Crystal record: W2Mg3 (Fmmm)

W2Mg3 was modelled from W2Al3 (Fmmm; itself made from Al by substitution) by replacing Al by Mg.

VASP relaxed the cell in PBE, with PBE PAW potentials (Mg, W_sv), a 450 eV cutoff, Gaussian smearing of 0.1 eV. A copy was also relaxed with the machine-learned potential PET-OMAD-S.

Computing times, on virtual CPUs of a shared server
Method | k-points | One run
PBE (VASP) | 15×15×15 | 4 min on 2 CPUs
SCAN (VASP) | 15×15×15 | 5.2 min on 12 CPUs
PET-OMAD-S | n/a | under 1 s on 1 CPU
One run is the wall time to compute the 5-atom cell from scratch, at fixed geometry with those k-points, plus any analysis of its bands, orbitals and charges, which differs between methods.

The density of states is a broadened average over interpolated bands, and can be 20% or more from the value at the Fermi level itself.

Formation energy (eV/atom): PBE gives 0.392, PET-OMAD-S gives 0.447
Volume per atom (Å³): PBE gives 17.80, PET-OMAD-S gives 17.28
Bulk modulus (GPa): PET-OMAD-S gives 111
Density of states at E_F (states/eV per atom): PBE gives 0.48

It has no band gap in PBE, and the states at the Fermi level are mainly W d. The force field EAM has no result, as it relaxes the crystal to another structure.

At 0 K, PET-OMAD-S finds no imaginary vibration in a supercell of 80 atoms. In PBE it is unstable against its elements.

The crystal is orthorhombic (Fmmm). Its primitive cell in extended XYZ format, in Å:
5
Lattice="1.731 2.157 0 -1.731 2.157 0 1.731 0 11.9179" pbc="T T T"
Mg 1.731 2.157 4.621
Mg 0 2.157 7.297
Mg 0 0 0
W 0 2.157 2.349
W 1.731 2.157 9.569